Crystal record: Pd3Ge2 (P-3m1)

This crystal was built from Rh3Ge2 (P-3m1) by replacing Rh by Pd.

PBEsol: plane-wave DFT, gave the structure
HSE06: hybrid DFT, relaxed for itself

Computing times, on virtual CPUs of a shared Intel Xeon server
Method | k-points | One run
PBEsol | 11×11×8 | 62 s on 1 CPU
r2SCAN | 11×11×8 | 1.7 min on 1 CPU
HSE06 | 9×9×7 | 67 s on 6 CPUs
One run is the wall time to compute the 5-atom cell from scratch, at fixed geometry with those k-points, plus any analysis of its bands, orbitals and charges, which differs between methods.

A machine-learned potential finds that this structure, once disturbed, distorts and gains at least 62 meV per atom. PBEsol: This metal's shear constants change too much with the k-mesh or smearing to give. The plasma energy is the unscreened one, from the bands' slopes on the Fermi surface, which was sampled on a fine grid of its own, and not on the k-mesh. It is not the plasmon's energy, which is shifted by transitions between bands. Among metals that have been measured, Drude fits to optical data mostly come within 10% of such values for simple and noble metals. They are up to about 40% lower for transition metals and their compounds, and lower still for strongly correlated ones. The mean over directions is a root mean square. The product ρλ of resistivity and mean free path follows from the Fermi surface alone, which was sampled on a fine grid of its own, and not on the k-mesh. It assumes one mean free path λ for all electrons, and gives neither ρ nor λ by itself. The smaller it is, the less resistivity a thin film's or wire's surfaces add. As a guide to real films it is rough: among metals that have been measured, fits to resistivity against thickness match it for some, and are larger for most, at times tenfold. The mean over directions is a harmonic one. HSE06 tends to make a metal's bands too wide and its moments too large, so a GGA is often nearer to measurement.

{"space_group": "P-3m1 (No. 164)", "abc_angstrom": [4.173, 4.173, 5.312], "angles": [90, 90, 120], "sites": [["Ge", "2d", 0.6667, 0.3333, 0.2019], ["Pd", "1a", 0, 0, 0], ["Pd", "2d", 0.3333, 0.6667, 0.3258]]}

Property | Method and value
Formation energy (eV/atom) | PBEsol gives −0.371, HSE06 gives −0.472
Volume per atom (Å³) | PBEsol gives 16.02, HSE06 gives 16.24
Drude plasma energy (mean over directions), in eV | PBEsol gives 6.04
Resistivity times mean free path, ρλ (mean over directions), in 10⁻¹⁶ Ω m² | PBEsol gives 8.58

It has no band gap in PBEsol. It has none in HSE06 either.

At 0 K, the machine-learned potential PET-MAD-S 1.6 finds a vibration that is very soft or unstable.